Relaxed structures from a DFT study of interstitial Ti in CdS (P63mc)

They can include metastable forms and reference structures, such as a clean host or a free molecule. Learned potentials proposed many of the starting structures, and made any amorphous part.

A periodic cell (Cd24S24Ti, charge +4), relaxed in r2SCAN+rVV10:
49
Lattice="8.2872 0 -6.7361 -4.1436 7.1769 -6.7361 4.1436 7.1769 6.7361" pbc="T T T"
Ti 4.211 7.188 -12.226
S 4.247 4.698 -7.557
S 1.922 8.31 -7.574
S 6.208 8.508 -7.558
Cd 2.235 5.963 -6.74
Cd 6.146 6.128 -6.748
Cd 4.014 9.44 -6.75
Cd 8.31 9.651 -6.685
S 8.293 2.101 -4.42
S -2.289 6.142 -4.415
S 6.516 13.308 -4.447
S 6.14 5.935 -4.254
S 4.237 9.528 -4.258
S 4.014 2.43 -4.151
S 2.078 6.09 -4.25
S 8.32 9.458 -4.166
S 0.111 9.665 -4.166
Cd 4.102 11.851 -3.456
Cd 0.149 4.793 -3.443
Cd 8.225 4.897 -3.45
Cd 6.022 1.294 -3.293
Cd 4.078 4.828 -3.317
Cd 6.23 8.296 -3.32
Cd 10.368 8.298 -3.257
Cd 2.157 8.428 -3.307
Cd -1.856 8.503 -3.266
Cd 8.299 11.748 -3.274
Cd 1.994 1.222 -3.237
Cd 0.077 12.017 -3.246
S 8.016 4.606 -0.958
S -0.019 5.119 -0.955
S 4.456 11.798 -0.964
S 4.016 4.734 -0.801
S 6.288 8.272 -0.803
S 2.089 8.491 -0.793
S 1.832 1.086 -0.608
S 10.498 8.26 -0.646
S 0.032 12.163 -0.632
Cd -0.085 2.808 -0.302
Cd 10.033 5.753 -0.304
Cd 2.459 12.956 -0.309
Cd 4.022 2.367 0.055
Cd 6.065 5.922 0.063
Cd 2.114 6.122 0.064
Cd 4.244 9.452 0.067
Cd 8.312 9.483 0.06
S 2.101 5.909 2.607
S 6.284 6.035 2.609
S 4.079 9.594 2.611

A periodic cell (Cd24S24Ti, charge +2, atomic moments summing to 1.7 μB), relaxed in r2SCAN+rVV10:
49
Lattice="8.2872 0 -6.7361 -4.1436 7.1769 -6.7361 4.1436 7.1769 6.7361" pbc="T T T"
Ti 4.133 7.143 -12.587
S 4.229 4.679 -7.514
S 1.966 8.303 -7.545
S 6.225 8.473 -7.54
Cd 2.198 5.936 -6.706
Cd 6.152 6.095 -6.707
Cd 4.05 9.442 -6.706
Cd -0.096 9.515 -6.668
Cd 8.317 9.624 -6.655
S 8.284 2.23 -4.342
S -2.193 6.053 -4.313
S 6.377 13.193 -4.321
S 6.182 5.926 -4.197
S 2.069 6.026 -4.197
S 4.221 9.54 -4.198
S 4.085 2.371 -4.12
S 8.345 9.492 -4.129
S 0.056 9.597 -4.144
Cd 8.253 4.703 -3.481
Cd -0.027 4.845 -3.49
Cd 4.229 11.945 -3.493
Cd 2.018 1.19 -3.268
Cd 6.144 1.211 -3.309
Cd 4.097 4.779 -3.332
Cd 6.257 8.304 -3.329
Cd 10.404 8.291 -3.273
Cd -1.984 8.424 -3.306
Cd 2.135 8.402 -3.322
Cd 8.319 11.841 -3.273
Cd 0.057 11.978 -3.309
S -0.024 5.078 -0.953
S 4.395 11.817 -0.953
S 8.041 4.606 -0.945
S 4.043 4.716 -0.798
S 6.3 8.289 -0.797
S 2.093 8.455 -0.792
S 1.885 1.101 -0.675
S 10.519 8.25 -0.677
S 0.019 12.09 -0.718
Cd -0.032 2.806 -0.149
Cd 10.036 5.707 -0.149
Cd 2.425 12.943 -0.129
Cd 6.088 5.924 0.045
Cd 2.103 6.081 0.05
Cd 4.24 9.468 0.052
Cd 8.356 9.458 0.091
S 2.079 5.91 2.591
S 6.27 5.991 2.585
S 4.117 9.586 2.593

A periodic cell (Cd24S24Ti, atomic moments summing to 1.6 μB), relaxed in r2SCAN+rVV10:
49
Lattice="8.2872 0 -6.7361 -4.1436 7.1769 -6.7361 4.1436 7.1769 6.7361" pbc="T T T"
Cd 6.201 8.461 -9.991
Cd 4.055 4.774 -9.858
S 1.909 8.33 -7.592
S 6.202 8.478 -7.481
S 4.283 4.795 -7.372
Cd 8.143 2.639 -6.765
Cd 4.008 9.446 -6.753
Cd 2.171 6.002 -6.668
Cd 6.284 6.111 -6.655
Cd 8.237 9.728 -6.637
Ti -3.362 6.658 -6.13
S 6.381 13.26 -4.378
S 8.258 2.405 -4.216
S 2.021 6.037 -4.16
S 4.088 9.527 -4.24
S -0.039 9.613 -4.183
S 4.068 2.418 -4.15
S 6.185 6.019 -4.136
S 8.218 9.625 -4.113
S -2.246 6.07 -4.013
Cd 4.289 11.983 -3.641
Cd 6.16 1.234 -3.387
Cd 8.256 4.8 -3.376
Cd -0.1 4.867 -3.44
Cd 1.995 1.243 -3.294
Cd 4.101 4.819 -3.344
Cd 2.016 8.43 -3.303
Cd 6.157 8.412 -3.286
Cd 10.313 8.436 -3.349
S 5.04 11.468 -1.285
S -0.009 4.964 -0.891
S 1.844 1.3 -0.782
S 8.083 4.655 -0.846
S 4.034 4.754 -0.801
S 6.24 8.192 -0.766
S 10.305 8.41 -0.812
S 2 8.477 -0.771
S -0.188 12.052 -0.839
Cd 2.982 12.669 -0.388
Cd 10.074 5.958 -0.178
Cd 3.981 2.349 0.024
Cd 2.053 6.072 0.04
Cd 4.186 9.465 0.004
Cd 8.193 9.555 0.048
Cd 6.092 5.857 0.117
S 4.093 9.631 2.527
S 2.045 6.03 2.575
S 6.249 5.999 2.641
Cd 4.135 4.819 3.392

A periodic cell (Cd24S24Ti, atomic moments summing to 2.8 μB), relaxed in r2SCAN+rVV10:
49
Lattice="8.2872 0 -6.7361 -4.1436 7.1769 -6.7361 4.1436 7.1769 6.7361" pbc="T T T"
Ti 4.145 7.174 -12.672
Cd 4.171 4.715 -10.026
S 4.198 4.716 -7.516
S 1.974 8.341 -7.51
S 6.233 8.456 -7.524
Cd 2.163 5.962 -6.707
Cd 6.16 6.073 -6.709
Cd -0.108 9.545 -6.67
Cd 4.077 9.47 -6.706
Cd 8.311 9.659 -6.675
S 8.279 2.249 -4.288
S -2.183 6.068 -4.292
S 6.368 13.231 -4.279
S 6.202 5.949 -4.193
S 2.063 6.034 -4.19
S 4.209 9.568 -4.192
S 4.108 2.404 -4.144
S 8.33 9.533 -4.146
S 0.035 9.622 -4.142
Cd 8.277 4.69 -3.49
Cd -0.06 4.86 -3.498
Cd 4.255 11.996 -3.5
Cd 2.04 1.219 -3.301
Cd 6.153 1.231 -3.284
Cd 4.108 4.805 -3.342
Cd 6.254 8.334 -3.341
Cd 10.387 8.323 -3.297
Cd -2.004 8.425 -3.302
Cd 2.118 8.423 -3.344
Cd 0.05 12.007 -3.298
S -0.03 5.032 -0.951
S 4.366 11.839 -0.951
S 8.065 4.63 -0.947
S 1.955 1.145 -0.752
S 4.054 4.749 -0.811
S 6.273 8.311 -0.809
S 2.075 8.449 -0.81
S 10.436 8.291 -0.749
S 0.002 12.076 -0.748
Cd -0.034 2.739 -0.137
Cd 10.047 5.778 -0.118
Cd 2.385 12.993 -0.14
Cd 6.108 5.939 0.035
Cd 2.081 6.072 0.029
Cd 4.21 9.491 0.033
Cd 8.342 9.489 0.064
S 2.078 5.94 2.564
S 6.267 6.007 2.567
S 4.12 9.598 2.568

A periodic cell (Cd24S24Ti, charge +1, atomic moments summing to 0.9 μB), relaxed in r2SCAN+rVV10:
49
Lattice="8.2872 0 -6.7361 -4.1436 7.1769 -6.7361 4.1436 7.1769 6.7361" pbc="T T T"
Cd 6.181 8.476 -10.002
Cd 4.087 4.779 -9.906
S 1.895 8.353 -7.579
S 6.192 8.46 -7.503
S 4.273 4.795 -7.427
Cd 8.132 2.618 -6.757
Cd 4.011 9.46 -6.751
Cd 2.209 6.033 -6.664
Cd 6.276 6.089 -6.664
Cd 8.216 9.692 -6.637
Ti -3.36 6.67 -6.158
S 6.387 13.268 -4.361
S 8.244 2.405 -4.219
S 6.177 6.005 -4.151
S 2.032 6.05 -4.162
S 4.104 9.53 -4.238
S 4.052 2.419 -4.134
S -2.196 6.071 -4.116
S -0.042 9.615 -4.146
S 8.221 9.625 -4.124
Cd 4.308 11.971 -3.64
Cd 6.148 1.243 -3.374
Cd 8.249 4.806 -3.379
Cd -0.052 4.853 -3.423
Cd 10.305 8.423 -3.353
Cd 1.987 1.224 -3.315
Cd 4.099 4.82 -3.336
Cd 2.032 8.436 -3.302
Cd 6.164 8.389 -3.305
S 4.911 11.542 -1.197
S -0.005 4.928 -0.89
S 8.113 4.668 -0.85
S 4.029 4.762 -0.796
S 6.243 8.213 -0.781
S 10.291 8.42 -0.814
S 1.99 8.48 -0.77
S -0.129 12.088 -0.808
S 1.866 1.187 -0.74
Cd 2.897 12.657 -0.409
Cd 10.078 5.981 -0.154
Cd 2.042 6.072 0.044
Cd 4.184 9.419 0.026
Cd 4.001 2.39 0.069
Cd 6.108 5.87 0.094
Cd 8.194 9.567 0.063
S 4.088 9.622 2.547
S 2.047 6.02 2.581
S 6.268 5.991 2.637
Cd 4.142 4.837 3.372

A periodic cell (Cd24S24Ti, charge +1, atomic moments summing to 2.3 μB), relaxed in r2SCAN+rVV10:
49
Lattice="8.2872 0 -6.7361 -4.1436 7.1769 -6.7361 4.1436 7.1769 6.7361" pbc="T T T"
Ti 4.157 7.164 -12.634
Cd 1.99 8.385 -10.017
S 4.219 4.68 -7.513
S 1.967 8.309 -7.512
S 6.23 8.447 -7.517
Cd 2.189 5.932 -6.701
Cd 6.16 6.065 -6.698
Cd 4.064 9.446 -6.705
Cd -0.089 9.541 -6.66
Cd 8.304 9.644 -6.667
S 8.283 2.198 -4.29
S -2.191 6.051 -4.3
S 6.364 13.201 -4.283
S 6.2 5.915 -4.186
S 2.061 6.021 -4.188
S 4.214 9.544 -4.192
S 4.098 2.38 -4.147
S 8.329 9.498 -4.143
S 0.048 9.607 -4.136
Cd 8.275 4.668 -3.485
Cd -0.047 4.844 -3.477
Cd 4.242 11.958 -3.482
Cd 2.031 1.203 -3.289
Cd 4.101 4.779 -3.34
Cd 6.252 8.3 -3.337
Cd 10.391 8.299 -3.293
Cd -1.982 8.409 -3.288
Cd 2.126 8.405 -3.328
Cd 8.315 11.851 -3.284
Cd 0.056 11.992 -3.294
S 8.062 4.606 -0.943
S -0.025 5.035 -0.938
S 4.384 11.814 -0.941
S 4.05 4.734 -0.808
S 6.285 8.288 -0.803
S 2.076 8.45 -0.797
S 1.953 1.126 -0.728
S 10.484 8.252 -0.727
S 0.012 12.091 -0.728
Cd -0.02 2.749 -0.127
Cd 10.041 5.74 -0.107
Cd 2.414 12.975 -0.135
Cd 6.106 5.917 0.04
Cd 2.09 6.072 0.042
Cd 4.224 9.467 0.047
Cd 8.354 9.457 0.066
S 2.079 5.912 2.576
S 6.274 5.992 2.576
S 4.116 9.588 2.58

A periodic cell (Cd24S24Ti, charge +3, atomic moments summing to 0.9 μB), relaxed in r2SCAN+rVV10:
49
Lattice="8.2872 0 -6.7361 -4.1436 7.1769 -6.7361 4.1436 7.1769 6.7361" pbc="T T T"
Ti 4.281 7.106 -12.385
S 4.229 4.708 -7.566
S 6.214 8.479 -7.57
S 1.932 8.34 -7.53
Cd 4.189 2.318 -6.667
Cd 2.217 5.973 -6.729
Cd 6.149 6.106 -6.735
Cd 4.047 9.45 -6.728
Cd 8.294 9.643 -6.677
Cd -0.103 9.577 -6.636
S 8.243 2.168 -4.376
S -2.225 6.091 -4.428
S 6.419 13.294 -4.378
S 6.184 5.927 -4.232
S 2.076 6.08 -4.225
S 4.229 9.539 -4.226
S 8.315 9.503 -4.157
S 4.036 2.422 -4.142
S 0.05 9.65 -4.116
Cd 8.248 4.746 -3.479
Cd 0.111 4.788 -3.458
Cd 4.241 11.923 -3.517
Cd 2.002 1.209 -3.269
Cd 6.062 1.273 -3.274
Cd 4.095 4.823 -3.329
Cd 6.247 8.294 -3.328
Cd 10.361 8.308 -3.282
Cd 2.133 8.445 -3.317
Cd -1.99 8.485 -3.313
Cd 8.269 11.833 -3.308
Cd 0.052 12.027 -3.263
S 8.037 4.614 -0.955
S -0.024 5.078 -0.959
S 4.452 11.804 -0.985
S 4.039 4.752 -0.801
S 6.296 8.289 -0.8
S 2.072 8.478 -0.793
S 10.495 8.267 -0.689
S 1.872 1.12 -0.631
S 0.012 12.17 -0.631
Cd 2.457 12.974 -0.35
Cd -0.084 2.793 -0.178
Cd 10.004 5.784 -0.184
Cd 4.234 9.459 0.037
Cd 6.088 5.933 0.065
Cd 2.097 6.103 0.053
S 2.077 5.92 2.597
S 6.288 6.002 2.618
S 4.09 9.579 2.583

A periodic cell (Cd24S24Ti, charge +4), relaxed in r2SCAN+rVV10:
49
Lattice="8.2872 0 -6.7361 -4.1436 7.1769 -6.7361 4.1436 7.1769 6.7361" pbc="T T T"
Cd 4.19 4.817 -10.047
Cd 2.114 8.328 -9.964
Cd 6.119 8.41 -9.987
S 4.167 4.854 -7.463
S 2.267 8.264 -7.344
S 5.928 8.26 -7.342
Cd 1.833 5.722 -7.008
Cd 6.494 5.732 -7.014
Cd 4.075 10.056 -7.048
Cd 4.185 2.398 -6.672
Cd 0.044 9.46 -6.668
Cd 8.153 9.509 -6.712
Ti 4.207 7.348 -5.474
S 2.399 6.181 -4.453
S 5.988 6.2 -4.422
S 4.163 9.377 -4.381
S -2.046 6.059 -4.158
S 8.405 9.642 -4.207
S 6.242 13.135 -4.151
S 4.204 2.3 -4.149
S 8.225 2.457 -4.135
S -0.132 9.61 -4.149
Cd 8.417 4.838 -3.462
Cd -0.125 4.684 -3.436
Cd 4.079 12.167 -3.422
Cd 2.087 1.172 -3.326
Cd 4.168 4.617 -3.305
Cd 1.879 8.477 -3.301
Cd 6.457 8.518 -3.24
S 0.258 4.671 -0.956
S 8.255 5.178 -0.969
S 3.907 11.85 -0.939
S 2.148 1.117 -0.811
S 4.235 4.672 -0.838
S 1.937 8.318 -0.85
S 6.19 8.501 -0.807
S 10.414 8.489 -0.825
S -0.129 11.889 -0.805
Cd 2.232 5.96 -0.036
Cd 6.1 6.121 -0.002
Cd 10.418 6.136 0.046
Cd 4.006 9.492 -0.044
Cd 1.909 13.114 0.035
Cd 0.115 2.311 0.057
S 6.122 5.974 2.495
S 2.085 6.091 2.46
S 4.242 9.566 2.453
Cd 4.071 4.834 3.417
Cd 2.178 8.429 3.397

A periodic cell (Cd24S24Ti, charge +4), relaxed in r2SCAN+rVV10:
49
Lattice="8.2872 0 -6.7361 -4.1436 7.1769 -6.7361 4.1436 7.1769 6.7361" pbc="T T T"
Ti 4.316 7.25 -12.217
S 1.912 8.327 -7.585
S 4.257 4.702 -7.548
S 6.196 8.507 -7.535
Cd 3.997 9.464 -6.762
Cd 2.267 5.997 -6.725
Cd 6.158 6.127 -6.74
Cd 8.31 9.641 -6.684
S 6.579 13.343 -4.469
S 8.344 2.133 -4.398
S -2.236 6.159 -4.4
S 4.272 9.566 -4.272
S 6.178 5.932 -4.246
S 2.125 6.114 -4.234
S 8.332 9.479 -4.166
S 0.144 9.662 -4.184
S 4.023 2.429 -4.129
Cd 4.178 11.894 -3.471
Cd 0.187 4.822 -3.44
Cd 8.274 4.914 -3.445
Cd 6.048 1.289 -3.311
Cd 4.117 4.831 -3.309
Cd 6.244 8.303 -3.331
Cd 10.386 8.331 -3.26
Cd 2.207 8.46 -3.309
Cd 8.309 11.771 -3.27
Cd 0.108 12.013 -3.269
Cd 1.992 1.216 -3.239
Cd -1.804 8.524 -3.227
S 8.06 4.636 -0.956
S 4.498 11.823 -0.969
S 0.008 5.141 -0.95
S 4.029 4.714 -0.795
S 6.281 8.26 -0.811
S 2.102 8.504 -0.795
S 10.466 8.303 -0.661
S 0.052 12.133 -0.667
S 1.779 1.059 -0.583
Cd -0.128 2.836 -0.298
Cd 10.077 5.787 -0.295
Cd 2.457 12.908 -0.328
Cd 3.992 2.344 0.046
Cd 6.08 5.908 0.06
Cd 2.149 6.137 0.063
Cd 4.26 9.471 0.058
Cd 8.28 9.488 0.078
S 2.143 5.937 2.603
S 6.323 6.039 2.606
S 4.102 9.623 2.607

A periodic cell (Cd24S24Ti, charge +3, atomic moments summing to 0.9 μB), relaxed in r2SCAN+rVV10:
49
Lattice="8.2872 0 -6.7361 -4.1436 7.1769 -6.7361 4.1436 7.1769 6.7361" pbc="T T T"
Cd 4.344 4.821 -10.125
S 4.137 4.694 -7.625
S 2.038 8.32 -7.544
S 6.141 8.335 -7.545
Cd 2.075 5.893 -6.901
Cd 6.153 5.938 -6.717
Cd -2.063 6.094 -6.723
Cd 4.095 9.532 -6.686
Cd 8.161 9.516 -6.7
Cd 0.052 9.627 -6.674
S 2.079 5.644 -4.375
S 6.551 13.311 -4.384
S 4.191 2.256 -4.193
S 8.424 2.481 -4.197
S 6.11 6.012 -4.188
S -1.92 6.067 -4.239
S 8.182 9.636 -4.215
S 3.999 9.64 -4.071
S 0.251 9.719 -4.044
Cd 4.586 12.132 -3.654
Cd 2.109 7.914 -3.576
Cd 6.364 1.296 -3.353
Cd -0.03 4.634 -3.383
Cd 10.275 8.505 -3.39
Cd 4.194 4.623 -3.329
Cd 8.172 4.838 -3.347
Cd -1.971 8.448 -3.325
Cd 6.158 8.382 -3.323
Ti 2.107 10.781 -2.459
S 0.204 11.845 -1.065
S 3.96 11.798 -1.096
S 2.062 8.599 -1.049
S -0.037 4.835 -0.884
S 10.454 8.397 -0.889
S 2.133 1.271 -0.792
S 8.377 4.742 -0.804
S 4.157 4.839 -0.783
S 6.291 8.283 -0.8
Cd 2.031 6.048 -0.178
Cd 10.461 6.004 -0.177
Cd 0.041 2.462 0.008
Cd 4.272 9.451 0.039
Cd 8.361 9.505 0.014
Cd 6.298 5.907 0.054
S 1.812 6.175 2.355
S 4.182 9.433 2.519
S 6.259 5.757 2.684
Cd 3.791 5.058 3.125
Cd 6.272 8.279 3.421

A periodic cell (Cd24S24Ti, charge +3, atomic moments summing to 0.9 μB), relaxed in r2SCAN+rVV10:
49
Lattice="8.2872 0 -6.7361 -4.1436 7.1769 -6.7361 4.1436 7.1769 6.7361" pbc="T T T"
Cd 2.138 8.026 -10.3
Cd 6.178 8.35 -10.037
S 2.048 8.628 -7.751
S 4.065 4.866 -7.477
S 6.258 8.271 -7.505
Cd 1.922 6.077 -6.904
Cd 8.235 2.329 -6.69
Cd -0.142 9.482 -6.666
Cd 4.253 9.468 -6.651
Cd 8.29 9.547 -6.691
Cd 4.144 2.473 -6.639
Cd 6.221 5.899 -6.637
S 1.731 6.207 -4.363
S 6.161 12.903 -4.315
S -2.203 5.989 -4.173
S 4.195 9.446 -4.166
S 8.29 9.483 -4.163
S -0.098 9.631 -4.195
S 8.208 2.415 -4.118
S 4.321 2.536 -3.993
S 6.21 5.759 -3.981
Cd 3.744 5.042 -3.796
Cd 8.641 4.852 -3.542
Cd 2.006 8.523 -3.354
Cd 4.074 11.833 -3.361
Cd 0.093 11.999 -3.367
Cd 2.145 1.237 -3.324
Cd -0.154 4.801 -3.338
Cd 6.272 8.284 -3.265
Cd 8.269 11.849 -3.298
Ti 5.97 3.722 -2.245
S 8.054 4.62 -1.008
S 4.226 4.729 -1.047
S -0.102 11.904 -0.865
S 4.032 11.999 -0.858
S 1.996 1.146 -0.811
S -0.005 4.724 -0.793
S 2.109 8.437 -0.847
S 10.271 8.355 -0.775
S 6.233 8.445 -0.744
Cd 10.286 5.938 -0.104
Cd 1.947 6.093 -0.073
Cd 1.938 13.105 0.037
Cd 6.226 6.1 0.061
Cd 4.147 9.64 0.056
S 2.272 6.116 2.423
S 6.279 6.03 2.534
S 4.232 9.615 2.578
Cd 2.146 8.47 3.419

A periodic cell (Cd48S48Ti, charge +4), relaxed in r2SCAN+rVV10:
97
Lattice="0 0 13.4722 12.4308 7.1769 0 0 14.3539 0" pbc="T T T"
Ti 0.046 0.03 1.252
S 0.004 2.124 2.317
S 10.63 6.163 2.316
S 1.828 13.323 2.327
S 4.167 2.432 2.498
S 2.107 5.972 2.482
S 6.23 6.052 2.474
S 4.086 9.589 2.479
S 8.248 9.613 2.489
S 10.335 13.143 2.48
S 6.194 13.222 2.484
S 12.423 16.736 2.495
S 8.321 16.761 2.482
Cd 8.093 4.702 3.415
Cd 4.195 4.821 3.362
Cd 0.009 5.031 3.427
Cd 2.051 8.351 3.363
Cd 6.172 8.436 3.354
Cd 4.338 11.87 3.432
Cd 8.243 12.003 3.357
Cd 10.358 15.526 3.356
Cd 6.241 15.6 3.358
Cd 2.226 1.316 3.529
Cd 10.193 8.484 3.507
Cd 12.415 18.981 3.519
S 4.142 4.776 5.874
S 8.32 4.835 5.881
S 2.031 8.405 5.874
S 6.221 8.413 5.868
S 12.426 11.934 5.891
S 4.092 12.008 5.893
S 8.274 11.957 5.867
S 6.177 15.593 5.87
S 10.371 15.587 5.867
S 2.041 1.208 5.974
S 10.364 8.388 5.959
S 12.425 19.182 5.967
Cd 2.086 6.009 6.67
Cd 6.193 6.016 6.669
Cd 4.126 9.57 6.67
Cd 6.223 13.197 6.655
Cd 10.332 13.191 6.652
Cd 8.274 16.752 6.655
Cd 4.137 2.419 6.794
Cd 10.352 6.006 6.832
Cd 8.264 9.595 6.778
Cd 12.416 9.589 6.846
Cd 2.062 13.18 6.847
Cd 12.417 16.76 6.785
S 2.088 6.034 9.194
S 6.176 5.998 9.193
S 4.15 9.559 9.193
S 6.254 13.193 9.184
S 10.326 13.216 9.182
S 8.255 16.729 9.184
S 4.081 2.388 9.325
S 8.313 9.567 9.307
S 12.421 16.818 9.314
S 10.336 5.992 9.366
S 12.415 9.613 9.381
S 2.088 13.166 9.383
Cd 4.242 11.937 9.948
Cd 12.416 12.092 9.945
Cd 8.203 4.746 9.955
Cd 4.123 4.816 10.045
Cd 2.076 8.405 10.041
Cd 6.205 8.372 10.035
Cd 8.295 11.986 10.039
Cd 6.196 15.563 10.049
Cd 10.336 15.586 10.039
Cd 2.031 1.202 10.166
Cd 10.357 8.382 10.161
Cd 12.422 19.183 10.164
S 8.045 4.672 12.509
S 4.391 11.84 12.503
S 12.424 12.27 12.5
S 4.032 4.743 12.588
S 6.285 8.331 12.58
S 2.053 8.508 12.584
S 8.38 11.938 12.582
S 6.09 15.513 12.592
S 10.329 15.691 12.583
S 1.832 1.092 12.845
S 10.508 8.295 12.799
S 12.424 19.379 12.818
Cd 10.025 5.821 13.205
Cd 12.37 9.98 13.174
Cd 2.399 12.969 13.169
Cd 4.046 2.373 13.447
Cd 6.069 5.967 13.417
Cd 2.11 6.136 13.424
Cd 4.215 9.485 13.421
Cd 8.314 9.561 13.431
Cd 6.35 13.153 13.432
Cd 10.31 13.32 13.424
Cd 8.165 16.668 13.428
Cd 12.409 16.838 13.439

A periodic cell (Cd48S48Ti, charge +2, atomic moments summing to 1.7 μB), relaxed in r2SCAN+rVV10:
97
Lattice="0 0 13.4722 12.4308 7.1769 0 0 14.3539 0" pbc="T T T"
Ti 12.407 7.199 0.891
S 10.47 6.072 2.411
S 12.415 9.442 2.406
S 1.933 13.255 2.376
S 4.16 2.424 2.491
S 2.067 5.962 2.501
S 6.24 6.023 2.501
S 4.102 9.61 2.503
S 8.257 9.601 2.495
S 10.347 13.135 2.499
S 6.177 13.2 2.498
S 12.426 16.737 2.493
S 8.318 16.779 2.497
Cd 4.174 4.812 3.339
Cd 8.315 4.821 3.31
Cd 2.057 8.356 3.343
Cd 6.182 8.421 3.345
Cd 12.423 11.937 3.31
Cd 4.095 12.011 3.308
Cd 8.241 11.989 3.342
Cd 10.366 15.529 3.339
Cd 6.237 15.598 3.338
Cd 2.145 1.267 3.421
Cd 10.262 8.436 3.438
Cd 12.424 19.061 3.419
S 8.31 4.82 5.837
S 12.422 11.944 5.837
S 4.103 12.002 5.834
S 2.056 1.211 5.92
S 4.135 4.782 5.863
S 2.047 8.402 5.867
S 6.226 8.403 5.868
S 10.361 8.382 5.934
S 8.278 11.955 5.866
S 6.191 15.581 5.862
S 10.373 15.577 5.863
S 12.427 19.166 5.919
Cd 6.211 13.178 6.648
Cd 8.281 16.761 6.648
Cd 2.063 6.001 6.652
Cd 6.205 5.997 6.65
Cd 4.138 9.589 6.65
Cd 10.347 13.177 6.65
Cd 4.136 2.41 6.753
Cd 10.352 5.99 6.771
Cd 8.283 9.584 6.759
Cd 12.423 9.592 6.769
Cd 2.067 13.177 6.767
Cd 12.425 16.767 6.756
S 2.081 6.03 9.19
S 6.177 5.997 9.189
S 4.16 9.56 9.188
S 6.249 13.177 9.185
S 10.335 13.205 9.188
S 8.267 16.732 9.186
S 4.102 2.389 9.293
S 10.348 5.987 9.314
S 8.324 9.562 9.297
S 12.426 9.597 9.313
S 2.076 13.174 9.312
S 12.428 16.808 9.295
Cd 4.198 11.95 9.946
Cd 4.121 4.807 10.046
Cd 8.225 4.767 9.951
Cd 2.083 8.405 10.047
Cd 6.218 8.374 10.045
Cd 8.298 11.98 10.047
Cd 12.424 12.047 9.953
Cd 6.208 15.554 10.045
Cd 10.345 15.579 10.046
Cd 2.046 1.205 10.15
Cd 10.38 8.372 10.146
Cd 0 12.004 10.152
S 8.043 4.666 12.501
S 4.378 11.834 12.495
S 12.417 12.247 12.502
S 4.04 4.76 12.59
S 6.288 8.331 12.589
S 2.067 8.493 12.591
S 8.371 11.928 12.592
S 6.114 15.508 12.59
S 10.339 15.67 12.591
S 10.506 8.298 12.746
S 1.903 1.116 12.756
S 0.003 12.164 12.757
Cd 10.01 5.783 13.325
Cd 12.419 9.984 13.324
Cd 2.423 12.979 13.299
Cd 4.059 2.374 13.44
Cd 8.343 9.541 13.446
Cd 6.336 13.143 13.449
Cd 8.181 16.665 13.448
Cd 12.419 16.842 13.443
Cd 6.078 5.968 13.452
Cd 2.094 6.124 13.451
Cd 4.222 9.486 13.455
Cd 10.308 13.3 13.45

A periodic cell (Cd48S48Ti, charge +1, atomic moments summing to 2.3 μB), relaxed in r2SCAN+rVV10:
97
Lattice="0 0 13.4722 12.4308 7.1769 0 0 14.3539 0" pbc="T T T"
Ti 12.424 7.191 0.855
S 10.49 6.059 2.424
S 12.429 9.443 2.416
S 1.958 13.237 2.417
S 4.173 2.414 2.489
S 2.074 5.948 2.505
S 6.253 6.006 2.504
S -0.001 9.543 2.488
S 4.108 9.597 2.509
S 8.259 9.591 2.489
S 10.354 13.121 2.505
S 6.186 13.19 2.503
S 8.327 16.769 2.502
Cd 0 4.733 3.309
Cd 4.183 4.8 3.339
Cd 8.346 4.82 3.303
Cd 2.06 8.343 3.34
Cd 6.189 8.406 3.339
Cd 4.096 12.004 3.308
Cd 8.246 11.975 3.338
Cd 10.372 15.514 3.336
Cd 6.246 15.588 3.336
Cd 2.152 1.256 3.418
Cd 10.277 8.431 3.42
Cd 0.013 11.871 3.419
S 8.316 4.802 5.833
S 12.426 11.936 5.838
S 4.118 11.987 5.837
S 2.068 1.205 5.922
S 4.144 4.774 5.863
S 2.053 8.388 5.864
S 6.229 8.389 5.863
S 10.358 8.376 5.924
S 8.28 11.948 5.861
S 0.004 11.969 5.923
S 6.201 15.569 5.859
S 10.376 15.56 5.86
Cd 2.067 5.987 6.656
Cd 6.218 5.985 6.656
Cd 4.142 9.578 6.654
Cd 6.215 13.17 6.655
Cd 10.352 13.16 6.654
Cd 8.291 16.748 6.654
Cd 4.147 2.4 6.753
Cd 10.357 5.98 6.759
Cd 8.282 9.577 6.755
Cd 12.426 9.579 6.763
Cd 2.077 13.166 6.762
Cd 12.427 16.748 6.755
S 2.083 6.013 9.195
S 6.189 5.983 9.195
S 4.161 9.552 9.193
S 6.247 13.169 9.193
S 10.339 13.188 9.191
S 8.275 16.721 9.193
S 4.117 2.382 9.293
S 10.352 5.977 9.304
S 8.313 9.561 9.294
S 12.425 9.585 9.308
S 2.083 13.161 9.307
S 12.429 16.781 9.294
Cd 4.197 11.942 9.969
Cd 12.426 12.025 9.968
Cd 8.242 19.11 9.97
Cd 2.053 1.196 10.141
Cd 4.128 4.797 10.053
Cd 2.086 8.391 10.051
Cd 6.218 8.362 10.053
Cd 10.371 8.363 10.142
Cd 0.004 11.985 10.143
Cd 8.297 11.974 10.055
Cd 6.216 15.544 10.057
Cd 10.347 15.559 10.056
S 8.057 4.655 12.516
S 4.365 11.835 12.517
S 12.421 12.231 12.514
S 4.052 4.75 12.597
S 6.279 8.321 12.597
S 2.076 8.468 12.595
S 8.365 11.927 12.597
S 6.13 15.501 12.599
S 10.343 15.645 12.598
S 1.928 1.126 12.728
S 10.477 8.297 12.728
S 12.424 19.296 12.729
Cd 10.028 5.789 13.334
Cd 12.408 9.954 13.321
Cd 2.395 12.978 13.324
Cd 4.07 2.361 13.44
Cd 8.337 9.536 13.438
Cd 12.425 16.822 13.437
Cd 6.091 5.955 13.458
Cd 2.1 6.101 13.457
Cd 4.217 9.485 13.462
Cd 6.329 13.137 13.456
Cd 10.312 13.277 13.459
Cd 8.198 16.655 13.456
